Relaxed structures: Ta2NbCN2

Superlattices of Ta2NbCN2 and V2NbCN2 were built with (100) interfaces. Each has n planes of Ta and then n of V, and n was varied. Indices refer to the conventional cell of the ordered crystal (Amm2). On the hexagonal axes of the simpler crystal in which C and N aren't told apart, (100) is of the type {0001}. Each stands free: its atoms and lattice relaxed, so the two kinds of layer share one in-plane lattice. The two pure crystals are given unstrained, in the same structure.

TaVNbCN2 (Amm2), 1 + 1 superlattice, relaxed in PBEsol (Quantum ESPRESSO):
{"group": "Amm2", "cell": {"a": 5.611, "b": 8.963, "c": 5.074}, "sites": [["C", "4c", 0.2343, 0, 0.5988], ["N", "8f", 0.2389, 0.1994, 0.1975], ["Nb", "4c", 0.248, 0, 0.0074], ["Ta", "4e", 0.5, 0.166, 0.4998], ["V", "4d", 0, 0.1677, 0.4989]]}

TaVNbCN2 (Amm2), 2 + 2 superlattice, relaxed in r2SCAN (VASP):
{"group": "Amm2", "cell": {"a": 11.296, "b": 9.033, "c": 5.114}, "sites": [["C", "2a", 0, 0, 0.5961], ["C", "2b", 0.5, 0, 0.6045], ["C", "4c", 0.2372, 0, 0.602], ["N", "4d", 0, 0.1994, 0.196], ["N", "4e", 0.5, 0.1982, 0.1963], ["N", "8f", 0.2398, 0.1985, 0.1966], ["Nb", "2a", 0, 0, 0.0072], ["Nb", "2b", 0.5, 0, 0.007], ["Nb", "4c", 0.2448, 0, 0.0079], ["Ta", "8f", 0.3688, 0.166, 0.5002], ["V", "8f", 0.1187, 0.1672, 0.4984]]}

TaVNbCN2 (Amm2), 2 + 2 superlattice, relaxed in PBEsol (Quantum ESPRESSO):
{"group": "Amm2", "cell": {"a": 11.219, "b": 8.97, "c": 5.073}, "sites": [["C", "2a", 0, 0, 0.5931], ["C", "2b", 0.5, 0, 0.6027], ["C", "4c", 0.2364, 0, 0.5996], ["N", "4d", 0, 0.2002, 0.1969], ["N", "4e", 0.5, 0.1991, 0.1977], ["N", "8f", 0.2389, 0.1994, 0.1978], ["Nb", "2a", 0, 0, 0.0064], ["Nb", "2b", 0.5, 0, 0.0078], ["Nb", "4c", 0.2442, 0, 0.008], ["Ta", "8f", 0.3685, 0.1662, 0.5006], ["V", "8f", 0.1185, 0.168, 0.498]]}

V2NbCN2 (Amm2), relaxed in PBEsol (Quantum ESPRESSO):
{"group": "Amm2", "cell": {"a": 2.712, "b": 8.731, "c": 4.954}, "sites": [["C", "2a", 0, 0, 0.4103], ["N", "4d", 0, 0.2029, 0.7982], ["Nb", "2a", 0, 0, 0.9925], ["V", "4e", 0.5, 0.1677, 0.5004]]}
